Relaxed structures: La3ZnIn2

Films of La3ZnIn2 with (10-10) faces were cut to different thicknesses. Each has the bulk's composition, and bare surfaces. Indices refer to the conventional cell of the ordered crystal (P-3m1). On the cubic axes of the simpler crystal in which Zn and In aren't told apart, (10-10) is of the type {211}. The in-plane lattice was held at the bulk's, and all atoms relaxed.

La3ZnIn2 (P-3m1), relaxed in PBEsol:
{"group": "P-3m1", "cell": {"a": 5.426, "c": 13.323}, "sites": [["In", "1a", 0, 0, 0], ["In", "1b", 0, 0, 0.5], ["In", "2d", "1/3", "2/3", 0.3329], ["La", "2c", 0, 0, 0.2442], ["La", "2d", "1/3", "2/3", 0.0838], ["La", "2d", "1/3", "2/3", 0.5903], ["Zn", "2d", "1/3", "2/3", 0.8367]]}

The (10-10) surface of La3ZnIn2 (P-3m1), 4.7 Å film, relaxed in r2SCAN:
12
Lattice="5.5248 0 0 0 13.5347 0 0 0 16.1301" pbc="T T F"
La 0 0.785 6.416
La 0 7.64 6.434
In 0 4.35 6.745
Zn 0 11.198 7.048
La 2.762 10.194 7.896
In 2.762 0 8.065
In 2.762 6.767 8.065
La 2.762 3.341 8.235
Zn 0 2.336 9.082
In 0 9.185 9.385
La 0 5.895 9.696
La 0 12.75 9.715

The (10-10) surface of La3ZnIn2 (P-3m1), 4.7 Å film, relaxed in PBEsol:
12
Lattice="5.4263 0 0 0 13.3228 0 0 0 16.1301" pbc="T T F"
La 0 0.816 6.443
La 0 7.562 6.451
In 0 4.31 6.738
Zn 0 11.051 7.039
La 2.713 10.025 7.907
In 2.713 0 8.065
In 2.713 6.661 8.065
La 2.713 3.298 8.223
Zn 0 2.272 9.092
In 0 9.013 9.392
La 0 5.76 9.679
La 0 12.506 9.687

The (10-10) surface of La3ZnIn2 (P-3m1), 9.4 Å film, relaxed in r2SCAN:
24
Lattice="5.5248 0 0 0 13.5347 0 0 0 20.8253" pbc="T T F"
La 0 7.875 6.636
La 0 1.007 6.695
In 0 4.553 6.748
Zn 0 11.309 6.928
In 2.762 6.609 7.725
In 2.762 13.388 7.804
La 2.762 10.179 7.974
La 2.762 3.301 8.062
Zn 0 2.431 9.556
In 0 9.241 9.592
La 0 12.579 9.824
La 0 5.735 9.886
La 2.762 7.799 10.939
La 2.762 0.955 11.001
In 2.762 4.293 11.234
Zn 2.762 11.104 11.269
La 0 10.234 12.763
La 0 3.356 12.851
In 0 0.147 13.022
In 0 6.926 13.1
Zn 2.762 2.226 13.897
In 2.762 8.982 14.077
La 2.762 12.528 14.13
La 2.762 5.66 14.19

The (10-10) surface of La3ZnIn2 (P-3m1), 9.4 Å film, relaxed in PBEsol:
24
Lattice="5.4263 0 0 0 13.3228 0 0 0 20.8253" pbc="T T F"
La 0 1.046 6.827
In 0 4.493 6.818
La 0 7.819 6.751
Zn 0 11.138 7.031
In 2.713 6.408 7.741
In 2.713 13.054 7.831
La 2.713 9.878 8.031
La 2.713 3.121 8.069
Zn 0 2.432 9.666
In 0 9.124 9.696
La 0 12.428 9.828
La 0 5.694 9.861
La 2.713 0.895 10.998
La 2.713 7.628 10.964
In 2.713 4.198 11.129
Zn 2.713 10.891 11.16
La 0 3.445 12.794
La 0 10.202 12.757
In 0 0.268 12.994
In 0 6.914 13.084
Zn 2.713 2.185 13.794
In 2.713 8.829 14.007
La 2.713 12.277 13.998
La 2.713 5.504 14.075

The (10-10) surface of La3ZnIn2 (P-3m1), 14.1 Å film, relaxed in r2SCAN:
36
Lattice="5.5248 0 0 0 13.5347 0 0 0 25.5206" pbc="T T F"
La 0 7.9 6.448
La 0 1.041 6.62
In 0 4.553 6.561
Zn 0 11.319 6.815
In 2.762 6.667 7.652
La 2.762 10.183 7.862
In 2.762 13.458 7.896
La 2.762 3.321 8.078
In 0 9.2 9.477
Zn 0 2.364 9.555
La 0 5.69 9.653
La 0 12.567 9.674
La 2.762 7.949 11.082
Zn 2.762 11.278 11.076
La 2.762 1.153 11.217
In 2.762 4.491 11.231
La 0 10.208 12.726
In 0 0 12.76
La 0 3.326 12.794
In 0 6.767 12.76
In 2.762 9.044 14.29
La 2.762 12.382 14.304
Zn 2.762 2.257 14.444
La 2.762 5.586 14.439
La 0 0.967 15.846
La 0 7.845 15.868
In 0 4.335 16.043
Zn 0 11.171 15.965
La 2.762 10.214 17.443
In 2.762 0.077 17.624
La 2.762 3.352 17.658
In 2.762 6.868 17.868
Zn 0 2.216 18.706
La 0 12.494 18.9
In 0 8.982 18.96
La 0 5.635 19.073

The (10-10) surface of La3ZnIn2 (P-3m1), 14.1 Å film, relaxed in PBEsol:
36
Lattice="5.4263 0 0 0 13.3228 0 0 0 25.5206" pbc="T T F"
In 0 4.523 6.646
La 0 7.852 6.568
La 0 1.104 6.766
Zn 0 11.185 6.908
In 2.713 6.527 7.72
La 2.713 9.971 7.98
In 2.713 13.201 7.958
La 2.713 3.227 8.155
In 0 9.042 9.572
Zn 0 2.336 9.667
La 0 5.604 9.689
La 0 12.374 9.717
La 2.713 7.81 11.12
Zn 2.713 11.09 11.09
La 2.713 1.117 11.226
In 2.713 4.416 11.237
La 0 10.053 12.724
In 0 0 12.76
La 0 3.27 12.797
In 0 6.661 12.76
In 2.713 8.907 14.284
La 2.713 12.205 14.295
Zn 2.713 2.233 14.43
La 2.713 5.513 14.401
La 0 0.948 15.803
La 0 7.719 15.832
In 0 4.281 15.948
Zn 0 10.986 15.853
La 2.713 10.096 17.366
La 2.713 3.352 17.541
In 2.713 0.122 17.563
In 2.713 6.795 17.8
Zn 0 2.138 18.612
La 0 12.218 18.755
In 0 8.8 18.874
La 0 5.471 18.953
